Orthorhombic AgInHfS3 from first principles

The starting structure is a calculated one from the Open Quantum Materials Database.

How was it computed?
The geometry is from PBEsol (VASP, 450 eV cutoff) under symmetry constraints. Single-point runs followed with the hybrid HSE06 (VASP) and r2SCAN (VASP). Values from the machine-learned potential PET-OMat-S follow a separate relaxation.

Computing times, on virtual CPUs of a shared Intel Xeon server
Method | k-points | One run
PBEsol (VASP) | 7×7×3 | 4.9 min on 1 CPU
r2SCAN (VASP) | 7×7×3 | 5.8 min on 2 CPUs
rMS-RPBEl (VASP) | 7×7×3 | 5.1 min on 2 CPUs
HSE06 (VASP) | 4×4×2 | 14 min on 16 CPUs
PET-OMat-S | n/a | under 1 s on 1 CPU
One run is the wall time to compute the 12-atom cell from scratch, at fixed geometry with those k-points, plus any analysis of its bands, orbitals and charges, which differs between methods.

The formation energy's elemental references include the S8 molecule.

Where are the atoms?
data_AgInHfS3
_symmetry_space_group_name_H-M 'Cmcm'
_symmetry_Int_Tables_number 63
_cell_length_a 3.596
_cell_length_b 15.031
_cell_length_c 9.934
_cell_angle_alpha 90
_cell_angle_beta 90
_cell_angle_gamma 90
loop_
_atom_site_label
_atom_site_fract_x
_atom_site_fract_y
_atom_site_fract_z
S1 0 0.0393 0.75
S2 0 0.6154 0.0309
Ag1 0 0.6877 0.25
In1 0 0.3308 0.25
Hf1 0 0 0

Hf has 6 S at 2.52 to 2.55 Å.

What does the calculation predict?
Property | Method and value
Band gap (eV) | PBEsol gives 0.68, HSE06 gives 1.28, r2SCAN gives 0.96
Formation energy (eV/atom) | PBEsol gives −0.910, PET-OMat-S gives −0.899
Volume per atom (Å³) | PBEsol gives 22.37, PET-OMat-S gives 23.86
Bulk modulus (GPa) | PBEsol gives 55, PET-OMat-S gives 47
Harmonic-mean electron mass (m_e) | PBEsol gives 0.368, r2SCAN gives 0.371
Harmonic-mean hole mass (m_e) | PBEsol gives 0.40
Shear modulus (GPa) | PBEsol gives 25, PET-OMat-S gives 23
Debye temperature from elasticity (K) | PBEsol gives 239, PET-OMat-S gives 232

In PBEsol the gap is indirect.

What is known of its stability?
At 0 K, PBEsol finds a vibration that is very soft or unstable.